Relaxed structures: ScTe

In ScTe, every Te atom was replaced by S or Se. Each began in the structure of ScTe, and the atoms and the lattice relaxed within its symmetry.

ScTe (P63/mmc), relaxed in PBEsol (GPAW):
{"group": "P6_3/mmc", "cell": {"a": 4.035, "c": 6.934}, "sites": [["Sc", "2a", 0, 0, 0], ["Te", "2c", "1/3", "2/3", 0.25]]}

ScTe (P63/mmc), relaxed in rev-vdW-DF2 (VASP):
{"group": "P6_3/mmc", "cell": {"a": 4.096, "c": 6.947}, "sites": [["Sc", "2a", 0, 0, 0], ["Te", "2c", "1/3", "2/3", 0.25]]}

ScTe (P63/mmc), relaxed in r2SCAN+rVV10 (VASP):
{"group": "P6_3/mmc", "cell": {"a": 4.122, "c": 6.92}, "sites": [["Sc", "2a", 0, 0, 0], ["Te", "2c", "1/3", "2/3", 0.25]]}

ScS (P63/mmc), relaxed in rev-vdW-DF2 (VASP):
{"group": "P6_3/mmc", "cell": {"a": 3.59, "c": 6.378}, "sites": [["S", "2c", "1/3", "2/3", 0.25], ["Sc", "2a", 0, 0, 0]]}

ScS (P63/mmc), relaxed in r2SCAN+rVV10 (VASP):
{"group": "P6_3/mmc", "cell": {"a": 3.607, "c": 6.369}, "sites": [["S", "2c", "1/3", "2/3", 0.25], ["Sc", "2a", 0, 0, 0]]}

ScSe (P63/mmc), relaxed in PBEsol (GPAW):
{"group": "P6_3/mmc", "cell": {"a": 3.726, "c": 6.602}, "sites": [["Sc", "2a", 0, 0, 0], ["Se", "2c", "1/3", "2/3", 0.25]]}

ScSe (P63/mmc), relaxed in rev-vdW-DF2 (VASP):
{"group": "P6_3/mmc", "cell": {"a": 3.773, "c": 6.626}, "sites": [["Sc", "2a", 0, 0, 0], ["Se", "2c", "1/3", "2/3", 0.25]]}

ScSe (P63/mmc), relaxed in r2SCAN+rVV10 (VASP):
{"group": "P6_3/mmc", "cell": {"a": 3.793, "c": 6.592}, "sites": [["Sc", "2a", 0, 0, 0], ["Se", "2c", "1/3", "2/3", 0.25]]}

ScSe (P63/mmc), held on the lattice of ScTe, relaxed in PBEsol (GPAW):
{"group": "P6_3/mmc", "cell": {"a": 4.035, "c": 6.934}, "sites": [["Sc", "2a", 0, 0, 0], ["Se", "2c", "1/3", "2/3", 0.25]]}

ScSe (P63/mmc), held on the lattice of ScTe, relaxed in rev-vdW-DF2 (VASP):
{"group": "P6_3/mmc", "cell": {"a": 4.098, "c": 6.942}, "sites": [["Sc", "2a", 0, 0, 0], ["Se", "2c", "1/3", "2/3", 0.25]]}

ScSe (P63/mmc), held on the lattice of ScTe, relaxed in r2SCAN+rVV10 (VASP):
{"group": "P6_3/mmc", "cell": {"a": 4.124, "c": 6.914}, "sites": [["Sc", "2a", 0, 0, 0], ["Se", "2c", "1/3", "2/3", 0.25]]}
